Computed properties of MnFeCo3Ni3 (C2/m)

This crystal was derived from MnFePd3Ni3 (C2/m; itself made from Ni3Fe by substitution) by replacing Pd by Co.

How was it computed?
The DFT code relaxed the cell in PBEsol, with the DFT code's soft PAW datasets, plane waves to 420 eV, Gaussian smearing of 0.1 eV. A copy was also relaxed with the machine-learned potential SevenNet-0 and r2SCAN.

Computing times, on virtual CPUs of a shared AMD EPYC server
Method | k-points | One run
PBEsol | 9×9×9 | 95 s on 2 CPUs
r2SCAN | 9×9×9 | 81 s on 2 CPUs
SevenNet-0 | n/a | under 1 s on 1 CPU
PBEsol+DMFT (w2dynamics) | 8×8×8 | not given
One run is the wall time to compute the 8-atom cell from scratch, at fixed geometry with those k-points, plus any analysis of its bands, orbitals and charges, which differs between methods. DMFT's k-points and times are for primitive cells, which can have fewer atoms, and one run covers its bands and all the iterations of its loop.

The formation energy's elemental references include antiferromagnetic fcc Mn. The density of states is a broadened average over interpolated bands, and can be 20% or more from the value at the Fermi level itself. Bulk MnFeCo3Ni3 was computed with parallel spins. At its relaxed geometry under PBEsol, one antiparallel start ends about 45 meV per magnetic atom higher, and no other order was tried.

What does the calculation predict?
Formation energy (eV/atom): PBEsol gives −0.008, SevenNet-0 gives −0.010
Spin moment per atom (μB): PBEsol gives 1.37, r2SCAN gives 1.74
Volume per atom (Å³): PBEsol gives 10.58, SevenNet-0 gives 11.07
Bulk modulus (GPa): PBEsol gives 200, SevenNet-0 gives 123
Density of states at E_F (states/eV per atom): PBEsol gives 1.22, r2SCAN gives 0.54
Shear modulus (GPa): PBEsol gives 108, SevenNet-0 gives 46
Debye temperature from elasticity (K): PBEsol gives 520, SevenNet-0 gives 345
Highest phonon at Γ (cm⁻¹): PBEsol gives 319, SevenNet-0 gives 263

It has no band gap in PBEsol, and the states at the Fermi level are mainly Co d and Ni d. Dynamical mean-field theory (PBEsol+DMFT in w2dynamics; U = 7.3 eV and J = 0.88 eV on Co d; U = 6.6 eV and J = 0.82 eV on Fe d; U = 6 eV and J = 0.76 eV on Mn d; U = 8.5 eV and J = 0.93 eV on Ni d) describes the paramagnet at 600 K. Such results depend on U and J. The paramagnet is a bad metal, in which d electrons of Mn and Fe scatter too strongly to form quasiparticles, so it has no mass enhancement. It has unscreened d moments of up to 2.9 μB.

What is known of its stability?
At 0 K, PBEsol finds no imaginary vibration at the zone centre.

Where are the atoms?
Monoclinic, C2/m (No. 12), with a = 6.963 Å, b = 6.932 Å, c = 4.937 Å, β = 134.7°
Mn 2b (0, 1/2, 0)
Fe 2a (0, 0, 0)
Ni 4f (1/4, 1/4, 1/2), 2c (0, 0, 1/2)
Co 4e (1/4, 1/4, 0), 2d (0, 1/2, 1/2)